Relaxed structures from a DFT study of vanadium (V, which isn't a vacancy) on Zr's site in ZrO2 (P21/c)

They can include metastable forms and reference structures, such as a clean host or a free molecule. Learned potentials proposed many of the starting structures, and made any amorphous part.

A periodic cell (O48VZr23, charge -3, net moment 2 μB), relaxed in DD-RSH-CAM:
72
Lattice="6.0144 -5.2253 -5.2696 6.0144 5.2253 -5.2696 3.4302 0 10.5104" pbc="T T T"
O 8.524 0.89 -7.103
Zr 10.275 -0.207 -6.826
Zr 7.33 2.421 -6.362
Zr 7.352 -2.879 -6.34
O 9.058 -1.703 -6.07
O 10.963 1.246 -5.407
O 6.196 3.947 -5.196
O 11.379 -1.279 -5.139
O 6.236 -1.245 -5.125
O 8.093 -3.476 -4.503
O 8.11 1.726 -4.482
Zr 9.756 -2.414 -4.193
Zr 9.841 2.848 -4.163
Zr 12.07 0.214 -3.75
Zr 6.92 0.233 -3.747
O 8.629 -0.879 -3.426
O 5.368 1.33 -2.785
O 10.505 1.339 -2.785
O 5.292 -3.863 -2.732
O 5.828 -1.342 -2.512
O 10.941 -1.334 -2.504
O 5.765 3.828 -2.477
O 2.552 0.887 -1.865
O 12.811 0.877 -1.866
O 7.729 -4.316 -1.759
O 7.681 0.897 -1.848
Zr 4.248 -0.244 -1.55
Zr 9.398 -0.219 -1.532
Zr 14.559 -0.198 -1.54
Zr 6.506 -2.871 -1.136
Zr 6.484 2.389 -1.103
O 3.058 -1.729 -0.804
O 8.211 -1.716 -0.802
O 8.202 3.486 -0.798
O 4.928 1.256 -0.158
O 10.064 1.27 -0.138
O 5.377 -1.27 0.106
O 10.521 -1.26 0.125
O 7.238 -3.483 0.805
O 7.248 1.716 0.786
O 12.389 1.733 0.779
Zr 8.971 -2.395 1.091
Zr 8.964 2.844 1.085
Zr 6.056 0.218 1.521
Zr 11.197 0.237 1.523
V 0.972 0.127 1.723
O 7.796 -0.874 1.817
O 12.914 -0.883 1.81
O 7.77 4.34 1.826
O 2.723 -0.94 1.864
O 9.685 -3.908 2.434
O 4.504 1.352 2.476
O 9.631 1.352 2.5
O 5.042 -1.345 2.74
O 10.102 3.888 2.73
O 10.096 -1.362 2.752
O 6.822 0.905 3.405
Zr 3.394 -0.243 3.704
Zr 8.533 -0.235 3.72
Zr 5.632 2.396 4.137
Zr 5.634 -2.832 4.153
O 7.315 -1.677 4.464
O 7.311 3.535 4.456
O 9.086 -3.824 4.959
O 4.096 1.279 5.11
O 9.22 1.276 5.114
O 4.513 -1.261 5.38
O 6.417 1.725 6.024
Zr 8.144 -2.448 6.336
Zr 8.131 2.887 6.331
Zr 5.23 0.224 6.748
O 6.93 -0.911 7.084

A periodic cell (O48VZr23, net moment 1 μB), relaxed in HSE06:
72
Lattice="6.0144 -5.2253 -5.2696 6.0144 5.2253 -5.2696 3.4302 0 10.5104" pbc="T T T"
O 8.547 0.915 -7.107
Zr 10.257 -0.249 -6.813
Zr 7.35 2.42 -6.363
O 9.035 -1.751 -6.009
O 10.926 1.276 -5.435
O 6.247 -1.237 -5.153
O 11.374 -1.271 -5.117
O 6.269 4.1 -5.058
O 8.121 1.71 -4.471
O 7.994 -3.663 -4.417
Zr 9.862 -2.38 -4.154
Zr 9.819 2.829 -4.185
Zr 4.738 2.906 -4.143
Zr 6.912 0.223 -3.749
Zr 12.085 0.226 -3.749
O 8.611 -0.948 -3.426
O 5.452 -3.957 -2.834
O 5.366 1.317 -2.771
O 10.496 1.332 -2.792
O 5.805 -1.374 -2.523
O 10.963 -1.353 -2.521
O 5.779 3.832 -2.448
O 7.687 -4.385 -1.889
O 12.828 0.906 -1.873
O 2.528 0.902 -1.832
O 7.691 0.881 -1.846
Zr 4.239 -0.22 -1.552
Zr 9.4 -0.229 -1.539
Zr 14.581 -0.184 -1.514
Zr 6.465 -2.849 -1.15
Zr 6.492 2.375 -1.115
O 3.054 -1.716 -0.784
O 8.2 -1.749 -0.833
O 8.203 3.505 -0.793
O 4.907 1.271 -0.133
O 10.076 1.269 -0.145
O 5.387 -1.277 0.105
O 10.524 -1.266 0.106
O 7.263 -3.535 0.735
O 7.246 1.719 0.794
O 12.411 1.713 0.768
Zr 8.957 -2.391 1.062
Zr 8.958 2.846 1.108
Zr 6.053 0.219 1.504
Zr 11.205 0.235 1.512
V 1.124 0.293 1.656
O 7.76 -0.904 1.821
O 12.891 -0.909 1.847
O 7.77 4.331 1.842
O 2.555 -0.901 1.858
O 9.67 -3.879 2.424
O 4.476 1.333 2.481
O 9.64 1.347 2.488
O 4.924 -1.349 2.738
O 10.085 -1.341 2.733
O 10.104 3.889 2.76
O 6.818 0.905 3.402
Zr 3.417 -0.242 3.748
Zr 8.525 -0.204 3.724
Zr 10.726 -2.832 4.077
Zr 5.632 -2.841 4.153
Zr 5.66 2.404 4.166
O 7.305 -1.673 4.462
O 7.367 3.539 4.478
O 9.109 -3.791 4.952
O 4.086 1.268 5.1
O 9.219 1.315 5.116
O 4.517 -1.271 5.387
O 6.42 1.737 6.043
Zr 8.145 -2.44 6.325
Zr 5.239 0.232 6.764
O 6.918 -0.907 7.087

A periodic cell (O48VZr23, net moment 1 μB), relaxed in DD-RSH-CAM:
72
Lattice="6.0144 -5.2253 -5.2696 6.0144 5.2253 -5.2696 3.4302 0 10.5104" pbc="T T T"
O 8.561 0.933 -7.135
Zr 10.246 -0.254 -6.805
Zr 7.362 2.414 -6.368
O 9.02 -1.737 -5.985
O 10.944 1.281 -5.452
O 11.355 -1.275 -5.099
O 6.227 -1.234 -5.139
O 6.245 4.106 -5.041
O 8.136 1.69 -4.497
O 7.999 -3.693 -4.441
Zr 9.852 -2.379 -4.152
Zr 9.811 2.832 -4.182
Zr 4.731 2.907 -4.143
Zr 6.923 0.224 -3.751
Zr 12.093 0.228 -3.749
O 8.6 -0.968 -3.401
O 5.479 -3.958 -2.855
O 5.385 1.311 -2.785
O 10.515 1.33 -2.807
O 5.789 -1.375 -2.509
O 10.948 -1.352 -2.504
O 5.752 3.827 -2.428
O 7.704 -4.359 -1.913
O 2.541 0.922 -1.856
O 7.707 0.902 -1.871
O 12.84 0.93 -1.898
Zr 4.234 -0.225 -1.553
Zr 9.394 -0.232 -1.541
Zr 14.57 -0.182 -1.515
Zr 6.474 -2.849 -1.148
Zr 6.501 2.371 -1.115
O 3.041 -1.696 -0.76
O 8.186 -1.724 -0.806
O 8.187 3.528 -0.766
O 10.097 1.271 -0.161
O 4.926 1.273 -0.148
O 5.368 -1.278 0.121
O 10.506 -1.269 0.121
O 7.276 -3.556 0.713
O 12.429 1.687 0.743
O 7.262 1.695 0.768
Zr 8.95 -2.391 1.064
Zr 8.951 2.851 1.109
Zr 6.06 0.222 1.505
Zr 11.212 0.236 1.512
V 1.139 0.294 1.663
O 7.746 -0.925 1.845
O 2.54 -0.919 1.883
O 12.879 -0.931 1.875
O 7.755 4.309 1.868
O 9.691 -3.883 2.409
O 4.492 1.328 2.463
O 9.657 1.342 2.471
O 10.067 -1.338 2.747
O 4.905 -1.347 2.751
O 10.084 3.891 2.781
O 6.833 0.931 3.377
Zr 3.41 -0.247 3.748
Zr 8.516 -0.207 3.724
Zr 10.729 -2.833 4.075
Zr 5.642 -2.84 4.154
Zr 5.668 2.401 4.168
O 7.288 -1.647 4.486
O 7.353 3.565 4.506
O 9.114 -3.776 4.926
O 4.104 1.27 5.083
O 9.239 1.324 5.101
O 4.499 -1.274 5.401
O 6.433 1.715 6.019
Zr 8.14 -2.435 6.319
Zr 5.248 0.231 6.759
O 6.904 -0.93 7.114
